Relaxed structures: H3Sn2PCO3Cl2

In H3Sn2PCO3Cl2, one P atom in 4 was replaced by Si, Ge or As. All runs used one cell of 48 atoms, in which the atoms and the lattice relaxed.

H3Sn2PCO3Cl2 (P-1), relaxed in rVV10:
{"group": "P-1", "cell": {"a": 4.752, "b": 6.005, "c": 13.745, "alpha": 80.44, "beta": 89.01, "gamma": 89.65}, "sites": [["C", "2i", 0.254, 0.9832, 0.7171], ["Cl", "2i", 0.2173, 0.3124, 0.1026], ["Cl", "2i", 0.2255, 0.7583, 0.4714], ["H", "2i", 0.0249, 0.9646, 0.7139], ["H", "2i", 0.3412, 0.8406, 0.7681], ["H", "2i", 0.3469, 0.9912, 0.643], ["O", "2i", 0.204, 0.2285, 0.8683], ["O", "2i", 0.2137, 0.4455, 0.687], ["O", "2i", 0.3483, 0.725, 0.2319], ["P", "2i", 0.3228, 0.2421, 0.7613], ["Sn", "2i", 0.1984, 0.4312, 0.3696], ["Sn", "2i", 0.2223, 0.7548, 0.0669]]}

Si substituting for P in H3Sn2PCO3Cl2 (P-1), 1 in 4, spin-polarized, relaxed in rVV10:
48
Lattice="-4.7675 6.7862 -0.1251 -4.8098 -6.7853 -0.0951 0.5152 -4.4947 12.3121" pbc="T T T"
Sn -8.388 -1.501 0.261
Sn -3.601 -1.534 0.276
O -5.432 -0.693 1.159
Cl -3.888 2.795 1.245
O -0.719 -0.822 1.329
Cl -3.836 -4.002 1.447
O -7.645 -1.054 2.348
O -2.887 -1.076 2.605
P -6.111 -0.783 2.572
H -6.319 -5.224 2.84
P -1.335 -0.837 2.766
H -6.346 1.597 2.787
O -5.569 -1.936 3.448
C -5.908 0.798 3.401
C -5.907 -6.026 3.466
H -4.835 0.987 3.539
H -4.834 -5.863 3.627
O -0.8 -1.969 3.672
Sn -3.647 -2.683 4.14
Sn -8.456 -2.732 4.243
H -6.401 0.761 4.379
H -1.607 0.745 4.533
Cl -8.246 -0.662 5.719
Cl -3.843 -0.599 6.017
Cl -5.724 -3.761 6.201
Cl -0.762 -3.774 6.342
H -7.562 -5.157 7.579
H -2.443 -5.478 7.726
Sn -5.277 -1.942 7.912
Sn -0.757 -1.782 8.088
H -4.09 -5.655 8.362
O -3.463 -2.616 8.504
O -8.301 -2.421 8.474
C -3.043 -5.474 8.645
H -4.285 1.452 8.578
C -3.207 1.623 8.67
H -2.715 -6.304 9.285
P -7.752 -3.565 9.35
H -2.755 0.831 9.282
Si -2.916 -3.823 9.487
O -6.181 -3.337 9.469
O -1.328 -3.332 9.718
Cl -5.174 -0.5 10.485
O -8.306 -3.587 10.81
Cl -5.196 -7.177 10.882
O -3.619 -3.861 10.986
Sn -5.375 -2.961 11.754
Sn -0.7 -2.94 11.799

Ge substituting for P in H3Sn2PCO3Cl2 (P-1), 1 in 4, spin-polarized, relaxed in rVV10:
48
Lattice="-4.6288 6.2112 -0.0547 -4.7077 -6.2355 -0.0234 0.2935 -4.1368 13.4596" pbc="T T T"
Sn -8.282 -1.318 0.745
Sn -3.656 -1.423 0.802
Cl -3.694 -3.93 1.499
Cl -3.617 2.382 1.462
O -5.641 -0.999 1.707
O -0.959 -1.022 1.703
H -6.239 -4.75 3.117
O -7.727 -1.06 3.095
O -3.062 -1.091 3.054
H -6.168 1.525 3.143
P -6.16 -0.872 3.166
P -1.498 -0.904 3.155
C -5.834 -5.512 3.794
H -4.744 -5.41 3.848
C -5.792 0.753 3.826
H -4.703 0.841 3.928
O -5.653 -1.969 4.14
O -0.996 -2.021 4.113
Sn -8.35 -2.661 4.738
H -6.264 -5.416 4.798
Sn -3.688 -2.674 4.821
H -6.259 0.851 4.814
Cl -3.407 -0.507 6.29
Cl -3.911 -6.854 6.489
Cl -5.558 -3.425 6.989
Cl -5.571 2.415 7.013
H -3.061 -5.261 8.524
Sn -5.157 -1.296 8.45
H -7.232 -4.912 8.589
Sn -0.79 -1.877 8.655
O -3.215 -2.005 9.068
O -8.065 -2.153 9.188
H -4.627 -5.148 9.393
C -3.539 -5.14 9.501
C -7.671 -4.833 9.591
H -4.043 1.21 9.565
H -3.212 -5.914 10.201
Ge -3.028 -3.412 10.204
P -7.447 -3.16 10.216
H -7.212 -5.554 10.279
O -1.194 -3.181 10.318
O -5.906 -2.831 10.312
O -8.022 -3.035 11.649
O -3.392 -3.022 11.901
Cl -5.279 -0.045 11.999
Cl -5.484 -6.489 12.062
Sn -0.806 -2.851 12.519
Sn -5.339 -2.612 12.651

As substituting for P in H3Sn2PCO3Cl2 (P-1), 1 in 4, relaxed in rVV10:
48
Lattice="-4.7219 6.045 0.0652 -4.8024 -6.0687 -0.077 0.2088 -3.8754 13.5087" pbc="T T T"
Sn -8.465 -1.354 0.883
Sn -3.696 -1.322 0.88
Cl -3.734 -3.9 1.375
Cl -3.717 2.155 1.465
O -0.943 -1.057 1.773
O -5.709 -1.049 1.754
H -6.373 -4.594 3.102
O -7.819 -1.158 3.11
O -3.052 -1.136 3.128
P -6.253 -0.931 3.205
P -1.486 -0.922 3.224
H -6.36 1.463 3.176
C -5.946 -5.345 3.777
H -4.857 -5.221 3.822
C -5.927 0.712 3.848
H -4.839 0.846 3.895
O -5.718 -2.004 4.185
O -0.954 -1.991 4.211
H -6.368 -5.247 4.785
Sn -8.506 -2.641 4.934
Sn -3.749 -2.614 4.945
H -6.352 0.8 4.855
Cl -3.621 -6.52 6.282
Cl -3.609 -0.424 6.347
Cl -5.72 -3.423 7.109
Cl -5.711 2.567 7.206
Sn -5.57 -1.208 8.465
H -3.075 -4.819 8.577
Sn -0.801 -1.312 8.553
H -2.878 1.345 8.748
O -3.597 -1.759 9.209
O -8.318 -1.911 9.273
H -4.604 -4.831 9.548
C -3.512 -4.769 9.58
H -4.381 1.318 9.726
C -3.293 1.455 9.758
H -3.085 -5.505 10.267
P -7.769 -2.953 10.279
As -3.12 -3.016 10.277
O -1.387 -2.754 10.393
O -6.208 -2.719 10.385
H -2.854 0.717 10.439
O -8.316 -2.79 11.73
O -3.626 -2.808 11.909
Cl -5.592 -6.013 12.103
Cl -5.627 0.087 12.143
Sn -0.808 -2.534 12.621
Sn -5.666 -2.488 12.669
